Relaxed structures: InGaPSb

In InGaPSb, every Ga atom was replaced by B or Al. Each began in the structure of InGaPSb, and the atoms and the lattice relaxed within its symmetry.

InGaPSb (P-4m2), relaxed in PBEsol (VASP):
{"group": "P-4m2", "cell": {"a": 4.22, "c": 12.067}, "sites": [["Ga", "2g", 0, 0.5, 0.8712], ["In", "2g", 0, 0.5, 0.3532], ["P", "2e", 0, 0, 0.232], ["Sb", "1b", 0.5, 0.5, 0], ["Sb", "1c", 0.5, 0.5, 0.5]]}

InGaPSb (P-4m2), relaxed in WC (GPAW):
{"group": "P-4m2", "cell": {"a": 4.225, "c": 12.061}, "sites": [["Ga", "2g", 0, 0.5, 0.8714], ["In", "2g", 0, 0.5, 0.3539], ["P", "2e", 0, 0, 0.2332], ["Sb", "1b", 0.5, 0.5, 0], ["Sb", "1c", 0.5, 0.5, 0.5]]}

InGaPSb (P-4m2), relaxed in mBEEF (VASP):
{"group": "P-4m2", "cell": {"a": 4.249, "c": 12.122}, "sites": [["Ga", "2g", 0, 0.5, 0.8717], ["In", "2g", 0, 0.5, 0.3543], ["P", "2e", 0, 0, 0.2327], ["Sb", "1b", 0.5, 0.5, 0], ["Sb", "1c", 0.5, 0.5, 0.5]]}

InGaPSb (P-4m2), relaxed in PBE0 (VASP):
{"group": "P-4m2", "cell": {"a": 4.225, "c": 12.113}, "sites": [["Ga", "2g", 0, 0.5, 0.8715], ["In", "2g", 0, 0.5, 0.3541], ["P", "2e", 0, 0, 0.2327], ["Sb", "1b", 0.5, 0.5, 0], ["Sb", "1c", 0.5, 0.5, 0.5]]}

InBPSb (P-4m2), unstable to distortion according to a learned potential, relaxed in r2SCAN (VASP):
{"group": "P-4m2", "cell": {"a": 3.38, "c": 14.659}, "sites": [["B", "2g", 0, 0.5, 0.899], ["In", "2g", 0, 0.5, 0.3138], ["P", "2e", 0, 0, 0.1686], ["Sb", "1b", 0.5, 0.5, 0], ["Sb", "1c", 0.5, 0.5, 0.5]]}

InBPSb (P-4m2), unstable to distortion according to a learned potential, relaxed in mBEEF (VASP):
{"group": "P-4m2", "cell": {"a": 3.368, "c": 14.576}, "sites": [["B", "2g", 0, 0.5, 0.8988], ["In", "2g", 0, 0.5, 0.3151], ["P", "2e", 0, 0, 0.1691], ["Sb", "1b", 0.5, 0.5, 0], ["Sb", "1c", 0.5, 0.5, 0.5]]}

InAlPSb (P-4m2), relaxed in PBEsol (VASP):
{"group": "P-4m2", "cell": {"a": 4.235, "c": 12.047}, "sites": [["Al", "2g", 0, 0.5, 0.8693], ["In", "2g", 0, 0.5, 0.3537], ["P", "2e", 0, 0, 0.2319], ["Sb", "1b", 0.5, 0.5, 0], ["Sb", "1c", 0.5, 0.5, 0.5]]}

InAlPSb (P-4m2), relaxed in WC (GPAW):
{"group": "P-4m2", "cell": {"a": 4.23, "c": 12.028}, "sites": [["Al", "2g", 0, 0.5, 0.8697], ["In", "2g", 0, 0.5, 0.3539], ["P", "2e", 0, 0, 0.232], ["Sb", "1b", 0.5, 0.5, 0], ["Sb", "1c", 0.5, 0.5, 0.5]]}

InAlPSb (P-4m2), relaxed in mBEEF (VASP):
{"group": "P-4m2", "cell": {"a": 4.242, "c": 12.089}, "sites": [["Al", "2g", 0, 0.5, 0.8702], ["In", "2g", 0, 0.5, 0.3542], ["P", "2e", 0, 0, 0.2314], ["Sb", "1b", 0.5, 0.5, 0], ["Sb", "1c", 0.5, 0.5, 0.5]]}

InAlPSb (P-4m2), relaxed in PBE0 (VASP):
{"group": "P-4m2", "cell": {"a": 4.234, "c": 12.096}, "sites": [["Al", "2g", 0, 0.5, 0.87], ["In", "2g", 0, 0.5, 0.3538], ["P", "2e", 0, 0, 0.2319], ["Sb", "1b", 0.5, 0.5, 0], ["Sb", "1c", 0.5, 0.5, 0.5]]}

InAlPSb (P-4m2), held on the lattice of InGaPSb, relaxed in PBEsol (VASP):
{"group": "P-4m2", "cell": {"a": 4.224, "c": 12.045}, "sites": [["Al", "2g", 0, 0.5, 0.8693], ["In", "2g", 0, 0.5, 0.3536], ["P", "2e", 0, 0, 0.2319], ["Sb", "1b", 0.5, 0.5, 0], ["Sb", "1c", 0.5, 0.5, 0.5]]}

InAlPSb (P-4m2), held on the lattice of InGaPSb, relaxed in r2SCAN (VASP):
{"group": "P-4m2", "cell": {"a": 4.24, "c": 12.106}, "sites": [["Al", "2g", 0, 0.5, 0.8699], ["In", "2g", 0, 0.5, 0.3536], ["P", "2e", 0, 0, 0.2313], ["Sb", "1b", 0.5, 0.5, 0], ["Sb", "1c", 0.5, 0.5, 0.5]]}

InAlPSb (P-4m2), held on the lattice of InGaPSb, relaxed in mBEEF (VASP):
{"group": "P-4m2", "cell": {"a": 4.253, "c": 12.094}, "sites": [["Al", "2g", 0, 0.5, 0.8702], ["In", "2g", 0, 0.5, 0.3542], ["P", "2e", 0, 0, 0.2314], ["Sb", "1b", 0.5, 0.5, 0], ["Sb", "1c", 0.5, 0.5, 0.5]]}
